Relaxed structures: Hf2FeIr

Superlattices of Hf2FeIr and Hf2MnIr were built with (001) interfaces. Each has n planes of Fe and then n of Mn, and n was varied. Each stands free: its atoms and lattice relaxed, so the two kinds of layer share one in-plane lattice. The two pure crystals are given unstrained, in the same structure.

Hf2FeIr (Fm-3m), spin-polarized, relaxed in PBEsol (VASP):
{"group": "Fm-3m", "cell": {"a": 6.367}, "sites": [["Fe", "4a", 0, 0, 0], ["Hf", "8c", 0.25, 0.25, 0.25], ["Ir", "4b", 0, 0, 0.5]]}

Hf2FeIr (Fm-3m), spin-polarized, relaxed in LDA (GPAW):
{"group": "Fm-3m", "cell": {"a": 6.315}, "sites": [["Fe", "4a", 0, 0, 0], ["Hf", "8c", 0.25, 0.25, 0.25], ["Ir", "4b", 0, 0, 0.5]]}

Hf2FeIr (Fm-3m), spin-polarized, relaxed in LAK (VASP):
{"group": "Fm-3m", "cell": {"a": 6.51}, "sites": [["Fe", "4a", 0, 0, 0], ["Hf", "8c", 0.25, 0.25, 0.25], ["Ir", "4b", 0, 0, 0.5]]}

Hf4MnFeIr2 (P4/mmm), 1 + 1 superlattice, spin-polarized, relaxed in LDA (GPAW):
{"group": "P4/mmm", "cell": {"a": 4.463, "c": 6.309}, "sites": [["Fe", "1d", 0.5, 0.5, 0.5], ["Hf", "4i", 0, 0.5, 0.2501], ["Ir", "1b", 0, 0, 0.5], ["Ir", "1c", 0.5, 0.5, 0], ["Mn", "1a", 0, 0, 0]]}

Hf4MnFeIr2 (P4/mmm), 1 + 1 superlattice, spin-polarized, relaxed in LAK (VASP):
{"group": "P4/mmm", "cell": {"a": 4.586, "c": 6.501}, "sites": [["Fe", "1d", 0.5, 0.5, 0.5], ["Hf", "4i", 0, 0.5, 0.2499], ["Ir", "1b", 0, 0, 0.5], ["Ir", "1c", 0.5, 0.5, 0], ["Mn", "1a", 0, 0, 0]]}

Hf2MnIr (Fm-3m), relaxed in PBEsol (VASP):
{"group": "Fm-3m", "cell": {"a": 6.353}, "sites": [["Hf", "8c", 0.25, 0.25, 0.25], ["Ir", "4b", 0, 0, 0.5], ["Mn", "4a", 0, 0, 0]]}
